Magnetic moments of Cr4PtC2P (Ibam)

The starting structure is that of Fe4CoB2P (I4/mcm), with Fe replaced by Cr, B replaced by C, and Co replaced by Pt.

VASP relaxed the atoms and the lattice in PBE, with PBE PAW potentials (C, P, Cr_pv, Pt), a 520 eV cutoff, Gaussian smearing of 0.1 eV and 7×7×7 k-points along the computed cell's own vectors. The spins are collinear and spin–orbit coupling is left out, so no moment has an orbital part. An atom's moment is the part within a sphere round it, so the atoms' moments needn't add up to the cell's. In a test, such moments on V to Ni lay typically 0.2 to 0.4 μB from measured ordered moments. In a test, a search of spin orders like the one below ended with antiparallel spins for three in four known antiferromagnets, and with parallel ones for seven in eight ferromagnets.

Computing times, on virtual CPUs of a shared Intel Xeon server
Method | k-points | Work | Runs | Total CPU time
PBE (VASP) | 7×7×7 | 1 cell of 16 atoms, relaxed | 7 | 8.4 h
A total includes any relaxation, mostly from another method's geometry, and further runs for band edges, spin states, other properties or references, whose cells and meshes can differ.

The relaxed crystal lies within 0.1 Å of the higher symmetry I4/mcm. In a test of crystals so near a higher symmetry, about one in twenty had stopped over 1 meV per atom short of its minimum. The PBE formation energy is against the pure elements, each relaxed by the same method, and has no fitted corrections. In a test on known compounds, such values lay typically 0.05 eV per atom from measured enthalpies, and over 0.18 in one case of ten.

Net spin moment of the 16-atom cell: PBE gives 0.00 μB
Formation energy: PBE gives 0.164 eV/atom
Volume: PBE gives 10.50 Å³ per atom

In PBE the state given has antiparallel spins that cancel, and no gap or one of under 0.1 eV. Its spins started with sizes of 3 μB on Cr. The crystal was first relaxed from a start with parallel spins, and two other patterns of signs were then tried at that geometry. The lower lay 4 meV per atom of Cr below the first state, so it was relaxed in its turn and is the one given. The first had parallel spins, with a net moment of 3.72 μB for this cell. So small a difference leaves the true order open. The relaxation kept the symmetry of the atoms and their starting spins. Any distortions of under 0.02 Å were then averaged out. The crystal started in the space group I4/mcm and ended in Ibam. That change may belong to this one state at 0 K, and need not be seen in a sample.

As the formation energy is positive, the crystal is unstable against its elements in this method.

The crystal is orthorhombic (Ibam). Its 16-atom cell in JSON:
{"lattice_angstrom": [[-2.6354, 2.6522, 6.0073], [2.6354, -2.6522, 6.0073], [2.6354, 2.6522, -6.0073]], "species": ["C", "C", "C", "C", "P", "P", "Cr", "Cr", "Cr", "Cr", "Cr", "Cr", "Cr", "Cr", "Pt", "Pt"], "fractional": [[0.9019, 0.4023, 0.3042], [0.0981, 0.5977, 0.6958], [0.4019, 0.0977, 0.4995], [0.5981, 0.9023, 0.5005], [0.25, 0.25, 0.0], [0.75, 0.75, 0.0], [0.5079, 0.0062, 0.8189], [0.1873, 0.6889, 0.1811], [0.0079, 0.1889, 0.5017], [0.6873, 0.5062, 0.4983], [0.4921, 0.9938, 0.1811], [0.8127, 0.3111, 0.8189], [0.9921, 0.8111, 0.4983], [0.3127, 0.4938, 0.5017], [0.5, 0.5, 0.0], [0.0, 0.0, 0.0]]}

Spin moments in μB, in the same order of atoms:
PBE: −0.02 0.02 −0.02 0.02 0.00 0.00 1.05 −1.05 1.05 −1.05 −1.05 1.05 −1.05 1.05 0.00 0.00